Si7C6Ge (Imm2)

The starting structure is that of SiC (F-43m), with 1/7 of the C replaced by Ge in one ordered arrangement.

Quantum ESPRESSO relaxed the cell in PBE, with GBRV 1.5 ultrasoft PBE pseudopotentials, cutoffs of 40 Ry for the orbitals and 320 Ry for the density, and Gaussian smearing of 0.1 eV. A copy was also relaxed with the machine-learned potential PET-OMat-S.

Computing times, on virtual CPUs of a shared server
Method | k-points | One run
PBE (Quantum ESPRESSO) | 10×10×10 | 1.9 min on 16 CPUs
PET-OMat-S | n/a | under 1 s on 1 CPU
One run is the wall time to compute the 14-atom cell from scratch, at fixed geometry with those k-points, plus any analysis of its bands, orbitals and charges, which differs between methods.

The density of states is a broadened average over interpolated bands, and can be 20% or more from the value at the Fermi level itself. The formation energy's elemental references include diamond-cubic C.

Property | PBE | PET-OMat-S
Formation energy (eV/atom) | −0.058 | −0.065
Volume per atom (Å³) | 11.56 | 11.59
Bulk modulus (GPa) | n/a | 174
Density of states within 0.4 eV of E_F (states/eV per atom) | 0.07 | n/a

It has no band gap in PBE.

At 0 K, PET-OMat-S finds no imaginary vibration in a supercell of 56 atoms.

The crystal is orthorhombic, Imm2 (No. 44), with a = 3.099 Å, b = 23.093 Å, c = 4.524 Å. Its sites are C 4d (0, 0.4168, 0.996), 4d (0, 0.1516, 0.995), 4d (0, 0.2842, 0.992); Si 2b (1/2, 0, 0.379), 4d (0, 0.0886, 0.733), 4d (0, 0.3510, 0.739), 4d (0, 0.2176, 0.740); Ge 2a (0, 0, 0.981).